Relaxed structures: SnSi2CGe2

In SnSi2CGe2, every Si atom was replaced by V, Nb, Ta or Pb. Each began in the structure of SnSi2CGe2, and the atoms and the lattice relaxed within its symmetry.

SnSi2CGe2 (I-4m2), relaxed in r2SCAN:
{"group": "I-4m2", "cell": {"a": 3.727, "c": 16.477}, "sites": [["C", "2c", 0, 0.5, 0.25], ["Ge", "4f", 0, 0.5, 0.6054], ["Si", "4e", 0, 0, 0.1912], ["Sn", "2b", 0, 0, 0.5]]}

SnSi2CGe2 (I-4m2), relaxed in PBEsol:
{"group": "I-4m2", "cell": {"a": 3.671, "c": 16.749}, "sites": [["C", "2c", 0, 0.5, 0.25], ["Ge", "4f", 0, 0.5, 0.6072], ["Si", "4e", 0, 0, 0.1944], ["Sn", "2b", 0, 0, 0.5]]}

SnV2CGe2 (I-4m2), unstable to distortion according to a learned potential, relaxed in PBEsol:
{"group": "I-4m2", "cell": {"a": 3.118, "c": 21.505}, "sites": [["C", "2c", 0, 0.5, 0.25], ["Ge", "4f", 0, 0.5, 0.6107], ["Sn", "2b", 0, 0, 0.5], ["V", "4e", 0, 0, 0.2015]]}

SnNb2CGe2 (I-4m2), unstable to distortion according to a learned potential, relaxed in PBEsol (doubtful: it relaxed to a cell whose proportions differ from the given one's by over 8%):
{"group": "I-4m2", "cell": {"a": 3.251, "c": 22.208}, "sites": [["C", "2c", 0, 0.5, 0.25], ["Ge", "4f", 0, 0.5, 0.6024], ["Nb", "4e", 0, 0, 0.197], ["Sn", "2b", 0, 0, 0.5]]}

SnTa2CGe2 (I-4m2), unstable to distortion according to a learned potential, relaxed in r2SCAN:
{"group": "I-4m2", "cell": {"a": 3.866, "c": 17.264}, "sites": [["C", "2c", 0, 0.5, 0.25], ["Ge", "4f", 0, 0.5, 0.6039], ["Sn", "2b", 0, 0, 0.5], ["Ta", "4e", 0, 0, 0.2082]]}

SnTa2CGe2 (I-4m2), unstable to distortion according to a learned potential, relaxed in PBEsol:
{"group": "I-4m2", "cell": {"a": 3.817, "c": 17.525}, "sites": [["C", "2c", 0, 0.5, 0.25], ["Ge", "4f", 0, 0.5, 0.6047], ["Sn", "2b", 0, 0, 0.5], ["Ta", "4e", 0, 0, 0.2087]]}

SnPb2CGe2 (I-4m2), relaxed in r2SCAN:
{"group": "I-4m2", "cell": {"a": 4.183, "c": 18.022}, "sites": [["C", "2c", 0, 0.5, 0.25], ["Ge", "4f", 0, 0.5, 0.5874], ["Pb", "4e", 0, 0, 0.1822], ["Sn", "2b", 0, 0, 0.5]]}

SnV2CGe2 (I-4m2), held on the lattice of SnSi2CGe2, relaxed in r2SCAN:
{"group": "I-4m2", "cell": {"a": 3.727, "c": 16.477}, "sites": [["C", "2c", 0, 0.5, 0.25], ["Ge", "4f", 0, 0.5, 0.6176], ["Sn", "2b", 0, 0, 0.5], ["V", "4e", 0, 0, 0.2182]]}

SnV2CGe2 (I-4m2), held on the lattice of SnSi2CGe2, relaxed in PBEsol:
{"group": "I-4m2", "cell": {"a": 3.671, "c": 16.745}, "sites": [["C", "2c", 0, 0.5, 0.25], ["Ge", "4f", 0, 0.5, 0.6184], ["Sn", "2b", 0, 0, 0.5], ["V", "4e", 0, 0, 0.2188]]}
